Relaxed structures: Zn4GeSiO8

Shear strain was applied to Zn4GeSiO8 between [001] and [100]. The strain is the decrease of the right angle between them, in hundredths of a radian. Only the atoms relaxed in the strained cells.

Zn4GeSiO8 (I-4), +1.2% shear strain between [001] and [100], relaxed in PBEsol (VASP):
14
Lattice="3.2495 -3.5228 3.5425 3.292 3.5621 -3.5425 -3.2495 3.5228 3.5425" pbc="T T T"
O 2.561 3.439 -1.379
O 0.764 4.935 -0.115
Ge 3.271 0.025 0.001
Si 1.657 3.55 0.001
O 4.26 1.48 0.11
O 0.747 2.173 0.113
Zn -0.746 5.318 1.085
O 2.555 3.667 1.383
O 2.297 -0.091 1.465
Zn 0.77 1.094 1.76
Zn 4.073 2.479 1.779
O -0.956 3.65 2.08
Zn 2.486 -1.766 2.451
O 0.982 2.075 3.434

Zn4GeSiO8 (I-4), +1.2% shear strain between [001] and [100], relaxed in LDA (SIESTA):
14
Lattice="3.2121 -3.4557 3.4749 3.2541 3.4942 -3.4749 -3.2121 3.4557 3.4749" pbc="T T T"
O 2.485 3.457 -1.412
Ge 3.233 0.026 0.003
O 4.156 1.532 0.009
O 0.785 2.071 0.025
Si 1.638 3.481 0
O 0.803 4.901 -0.028
Zn -0.735 5.217 1.115
O 2.477 3.51 1.417
O 2.327 0.013 1.519
Zn 0.757 1.13 1.727
Zn 4.025 2.38 1.745
O -0.883 3.479 1.96
Zn 2.46 -1.732 2.346
O 0.908 1.954 3.474

Zn4GeSiO8 (I-4), +2.4% shear strain between [001] and [100], relaxed in PBEsol (VASP):
14
Lattice="3.2282 -3.5032 3.5425 3.3132 3.5817 -3.5425 -3.2282 3.5032 3.5425" pbc="T T T"
O 2.585 3.45 -1.376
O 0.793 4.946 -0.116
Ge 3.271 0.049 0.002
Si 1.678 3.557 0.002
O 4.274 1.497 0.111
O 0.761 2.184 0.112
Zn -0.715 5.314 1.083
O 2.573 3.679 1.385
O 2.299 -0.074 1.467
Zn 0.765 1.099 1.759
Zn 4.099 2.504 1.777
O -0.937 3.648 2.081
Zn 2.477 -1.75 2.448
O 0.99 2.073 3.435

Zn4GeSiO8 (I-4), +2.4% shear strain between [001] and [100], relaxed in LDA (SIESTA):
14
Lattice="3.1911 -3.4364 3.4749 3.2751 3.5134 -3.4749 -3.1911 3.4364 3.4749" pbc="T T T"
O 2.511 3.466 -1.409
Ge 3.233 0.051 0.006
O 4.175 1.547 0.013
O 0.797 2.082 0.023
Si 1.659 3.488 0.001
O 0.834 4.911 -0.03
Zn -0.706 5.212 1.108
O 2.494 3.519 1.42
O 2.326 0.032 1.522
Zn 0.75 1.138 1.725
Zn 4.054 2.407 1.744
O -0.861 3.478 1.961
Zn 2.452 -1.718 2.338
O 0.91 1.949 3.478

Zn4GeSiO8 (I-4), +3.6% shear strain between [001] and [100], relaxed in PBEsol (VASP):
14
Lattice="3.207 -3.4836 3.5425 3.3345 3.6013 -3.5425 -3.207 3.4836 3.5425" pbc="T T T"
O 2.61 3.462 -1.374
O 0.821 4.957 -0.118
Ge 3.271 0.073 0.003
Si 1.699 3.565 0.002
O 4.287 1.514 0.112
O 0.775 2.195 0.111
Zn -0.685 5.309 1.08
O 2.591 3.691 1.387
O 2.301 -0.056 1.468
Zn 0.76 1.105 1.758
Zn 4.125 2.53 1.776
O -0.918 3.645 2.083
Zn 2.468 -1.735 2.446
O 0.998 2.07 3.435

Zn4GeSiO8 (I-4), +3.6% shear strain between [001] and [100], relaxed in LDA (SIESTA):
14
Lattice="3.17 -3.4172 3.4749 3.2961 3.5327 -3.4749 -3.17 3.4172 3.4749" pbc="T T T"
O 2.537 3.474 -1.406
Ge 3.232 0.077 0.01
O 4.193 1.561 0.017
O 0.809 2.093 0.021
Si 1.68 3.494 0.001
O 0.864 4.922 -0.032
Zn -0.676 5.207 1.1
O 2.511 3.529 1.422
O 2.325 0.05 1.524
Zn 0.743 1.146 1.724
Zn 4.082 2.434 1.742
O -0.84 3.477 1.963
Zn 2.442 -1.703 2.331
O 0.912 1.946 3.482
